Crystal record: Eu2Au12As6P (P-3)

The starting structure is that of Y2Rh12P7 (P-3), with Y replaced by Eu, the P on one of its sites replaced by As, and Rh replaced by Au.

VASP relaxed the atoms and the lattice in PBE+U, with PBE PAW potentials (P, As, Eu, Au), a 520 eV cutoff, Gaussian smearing of 0.1 eV, U = 6 eV on Eu f and 3×3×6 k-points along the computed cell's own vectors. The spins are collinear and spin–orbit coupling is left out, so no moment has an orbital part. An atom's moment is the part within a sphere round it, so the atoms' moments needn't add up to the cell's. In a test, a search of spin orders like the one below ended with antiparallel spins for three in four known antiferromagnets, and with parallel ones for seven in eight ferromagnets.

Computing times, on virtual CPUs of a shared Intel Xeon server
Method | k-points | Work | Runs | Total CPU time
PBE+U (VASP) | 3×3×6 | 1 cell of 21 atoms, relaxed | 6 | 16 h
A total includes any relaxation, mostly from another method's geometry, and further runs for band edges, spin states, other properties or references, whose cells and meshes can differ.

A machine-learned potential finds that the relaxed structure, once disturbed, distorts and gains about 18 meV per atom or more. The PBE+U formation energy is against the pure elements, each relaxed by the same method, and has no fitted corrections. In a test on known compounds, such values lay typically 0.05 eV per atom from measured enthalpies, and over 0.18 in one case of ten. It doesn't show whether the crystal is stable against other compounds.

The crystal is trigonal, P-3 (No. 147), with a = 10.086 Å, c = 4.971 Å. These and the sites are of the conventional cell, and the computed one has 21 atoms.

Element | Site | Position | Spin moment in PBE+U (μB)
P | 1a | 0, 0, 0 | 0.00
As | 6g | 0.4041, 0.3005, 0.1612 | −0.01
Eu | 2d | 1/3, 2/3, 0.2431 | 6.74
Au | 6g | 0.4455, 0.0786, 0.3283 | −0.01
Au | 6g | 0.1342, 0.2392, 0.3055 | 0.00

Property | Method and value
Net spin moment of the 21-atom cell | PBE+U gives 14.04 μB
Formation energy | PBE+U gives −0.178 eV/atom
Volume | PBE+U gives 20.85 Å³ per atom

In PBE+U the state given has parallel spins, and no gap or one of under 0.1 eV. Its spins started with sizes of 7 μB on Eu. The crystal was first relaxed from a start with parallel spins, and one other pattern of signs was then tried at that geometry. The first state is the one given. The other had antiparallel spins that cancel, and lay within 1 meV per atom of Eu of it, above or below. So small a difference leaves the true order open. The relaxation kept the symmetry of the atoms and their starting spins. Any distortions of under 0.02 Å were then averaged out.